Relaxed structures: RuAl

Films of RuAl with (110) faces were cut to different thicknesses. Each has the bulk's composition, and bare surfaces. The in-plane lattice was held at the bulk's, and all atoms relaxed.

The (110) surface of RuAl (Pm-3m), 4.2 Å film, relaxed in r2SCAN (VASP):
4
Lattice="2.982 0 0 0 4.2171 0 0 0 15.1042" pbc="T T F"
Ru 1.491 0 6.503
Al 0 2.109 6.542
Al 0 0 8.562
Ru 1.491 2.109 8.601

The (110) surface of RuAl (Pm-3m), 8.4 Å film, relaxed in r2SCAN (VASP):
8
Lattice="2.982 0 0 0 4.2171 0 0 0 19.3127" pbc="T T F"
Ru 1.491 0 6.496
Al 0 2.109 6.526
Al 0 0 8.597
Ru 1.491 2.109 8.62
Ru 1.491 0 10.692
Al 0 2.109 10.716
Al 0 0 12.787
Ru 1.491 2.109 12.816

The (110) surface of RuAl (Pm-3m), 12.6 Å film, relaxed in r2SCAN (VASP):
12
Lattice="2.982 0 0 0 4.2171 0 0 0 23.5211" pbc="T T F"
Ru 1.491 0 6.493
Al 0 2.109 6.528
Al 0 0 8.586
Ru 1.491 2.109 8.614
Ru 1.491 0 10.694
Al 0 2.109 10.712
Al 0 0 12.809
Ru 1.491 2.109 12.827
Ru 1.491 0 14.907
Al 0 2.109 14.935
Al 0 0 16.993
Ru 1.491 2.109 17.028

The (110) surface of RuAl (Pm-3m), 16.8 Å film, relaxed in r2SCAN (VASP):
16
Lattice="2.982 0 0 0 4.2171 0 0 0 27.7296" pbc="T T F"
Ru 1.491 0 6.485
Al 0 2.109 6.523
Al 0 0 8.588
Ru 1.491 2.109 8.608
Ru 1.491 0 10.696
Al 0 2.109 10.7
Al 0 0 12.807
Ru 1.491 2.109 12.81
Ru 1.491 0 14.919
Al 0 2.109 14.923
Al 0 0 17.029
Ru 1.491 2.109 17.033
Ru 1.491 0 19.122
Al 0 2.109 19.142
Al 0 0 21.207
Ru 1.491 2.109 21.244

The (110) surface of RuAl (Pm-3m), 16.8 Å film, relaxed in PBEsol (Quantum ESPRESSO):
16
Lattice="2.9752 0 0 0 4.2075 0 0 0 27.7296" pbc="T T F"
Ru 1.488 0 6.528
Al 0 2.104 6.506
Al 0 0 8.612
Ru 1.488 2.104 8.613
Ru 1.488 0 10.706
Al 0 2.104 10.704
Al 0 0 12.815
Ru 1.488 2.104 12.809
Ru 1.488 0 14.921
Al 0 2.104 14.915
Al 0 0 17.025
Ru 1.488 2.104 17.023
Ru 1.488 0 19.116
Al 0 2.104 19.118
Al 0 0 21.223
Ru 1.488 2.104 21.201
